Relaxed structures: ZnO

A uniaxial stress strained ZnO along [0001]. Positive strain is tensile. The atoms and the rest of the lattice relaxed, so that the only stress is the imposed one.

ZnO (P63mc), -1.2% uniaxial strain along [0001], relaxed in PBE (VASP):
{"group": "P6_3mc", "cell": {"a": 3.3, "c": 5.242}, "sites": [["O", "2b", "1/3", "2/3", 0.3817], ["Zn", "2b", "1/3", "2/3", 0.9986]]}

ZnO (P63mc), +1.2% uniaxial strain along [0001], relaxed in PBE (VASP):
{"group": "P6_3mc", "cell": {"a": 3.275, "c": 5.369}, "sites": [["O", "2b", "1/3", "2/3", 0.3778], ["Zn", "2b", "1/3", "2/3", 0.0025]]}

ZnO (P63mc), +2.4% uniaxial strain along [0001], relaxed in PBE (VASP):
{"group": "P6_3mc", "cell": {"a": 3.263, "c": 5.433}, "sites": [["O", "2b", "1/3", "2/3", 0.3762], ["Zn", "2b", "1/3", "2/3", 0.0041]]}

ZnO (P63mc), +2.4% uniaxial strain along [0001], other dimensions held, relaxed in PBE (VASP):
{"group": "P6_3mc", "cell": {"a": 3.287, "c": 5.433}, "sites": [["O", "2b", "1/3", "2/3", 0.3771], ["Zn", "2b", "1/3", "2/3", 0.0032]]}
